Relaxed structures: Bi3InS6

Films of Bi3InS6 with (010) faces were cut to different thicknesses. Each has the bulk's composition, and bare surfaces. Indices refer to the conventional cell of the ordered crystal (P21/m). The in-plane lattice was held at the bulk's, and all atoms relaxed.

Bi3InS6 (P21/m), relaxed in PBEsol:
{"group": "P2_1/m", "cell": {"a": 9.136, "b": 3.95, "c": 13.101, "beta": 91.7}, "sites": [["Bi", "2e", 0.0023, 0.25, 0.8304], ["Bi", "2e", 0.192, 0.75, 0.4769], ["Bi", "2e", 0.4876, 0.25, 0.2862], ["In", "2e", 0.325, 0.75, 0.9685], ["S", "2e", 0.0749, 0.25, 0.5997], ["S", "2e", 0.1491, 0.25, 0.0225], ["S", "2e", 0.191, 0.75, 0.7949], ["S", "2e", 0.203, 0.25, 0.3161], ["S", "2e", 0.4562, 0.25, 0.5857], ["S", "2e", 0.4913, 0.25, 0.8868]]}

The (010) surface of Bi3InS6 (P21/m), 4.0 Å film, relaxed in PBEsol:
20
Lattice="13.0957 0.0982 0 -0.3356 9.1264 0 0 0 15.0079" pbc="T T F"
S 10.869 2.035 6.034
S 12.435 8.08 6.029
S 8.85 7.496 6.15
S 4.92 8.621 6.328
Bi 9.785 4.939 6.37
S 1.351 4.198 6.488
Bi 6.097 1.86 7.28
S 4.964 4.819 7.392
Bi 2.259 0.159 7.49
In 12.588 2.989 7.519
In 0.172 6.236 7.489
Bi 10.501 9.066 7.517
S 7.796 4.405 7.616
Bi 6.663 7.364 7.728
S 11.409 5.026 8.52
Bi 2.975 4.286 8.638
S 7.84 0.603 8.68
S 3.91 1.729 8.858
S 0.326 1.144 8.979
S 1.891 7.19 8.974

The (010) surface of Bi3InS6 (P21/m), 6.0 Å film, relaxed in PBEsol:
30
Lattice="13.0957 0.0982 0 -0.3356 9.1264 0 0 0 17.0158" pbc="T T F"
S 3.98 9.014 5.225
S 10.73 1.914 6.312
Bi 5.762 1.578 6.52
S 5.471 4.359 6.511
Bi 2.142 0.087 6.619
S 1.307 4.686 6.556
Bi 9.315 4.73 6.575
S 12.654 7.854 6.645
S 8.619 7.183 6.684
In 12.587 3.288 6.767
Bi 11.408 0.113 8.508
S 7.196 0.428 8.508
S 0.447 1.58 8.508
S 3.907 1.826 8.508
S 7.731 4.092 8.508
Bi 3.83 4.486 8.508
S 11.201 4.986 8.508
In 0.501 6.238 8.508
Bi 6.843 6.836 8.508
S 2.75 7.656 8.508
In 12.587 3.288 10.249
S 8.619 7.183 10.332
Bi 2.142 0.087 10.397
Bi 9.315 4.73 10.441
S 12.654 7.854 10.371
Bi 5.762 1.578 10.495
S 5.471 4.359 10.505
S 1.307 4.686 10.46
S 10.73 1.914 10.703
S 3.98 9.014 11.791

The (010) surface of Bi3InS6 (P21/m), 8.0 Å film, relaxed in PBEsol:
40
Lattice="13.0957 0.0982 0 -0.3356 9.1264 0 0 0 19.0237" pbc="T T F"
S 12.499 8.275 5.931
S 1.276 4.398 6.035
S 10.734 2.073 6.194
S 5.071 8.724 6.268
S 5.197 5.324 6.601
S 8.868 7.457 6.591
Bi 9.503 4.93 6.827
Bi 6.257 1.923 7.024
Bi 2.508 0.269 7.085
In 12.718 3.111 7.187
In 0.272 6.332 7.215
Bi 10.754 9.121 7.704
Bi 6.48 7.42 8.064
Bi 3.426 4.679 8.188
S 11.59 5.073 8.442
S 4.077 1.961 8.505
S 0.604 1.286 8.627
S 7.807 4.384 8.608
S 2.114 7.32 8.624
S 7.854 0.84 8.664
S 10.647 1.905 10.4
S 4.953 4.84 10.416
S 12.156 7.939 10.396
S 4.906 8.385 10.36
S 8.683 7.264 10.518
S 1.17 4.152 10.582
Bi 9.334 4.546 10.836
Bi 6.28 1.805 10.96
Bi 2.006 0.104 11.32
In 12.488 2.892 11.809
In 0.043 6.113 11.837
Bi 10.252 8.955 11.938
Bi 6.503 7.302 12
Bi 3.257 4.295 12.197
S 3.892 1.768 12.432
S 7.563 3.901 12.423
S 7.689 0.5 12.756
S 2.026 7.152 12.83
S 11.484 4.827 12.989
S 0.261 0.949 13.093
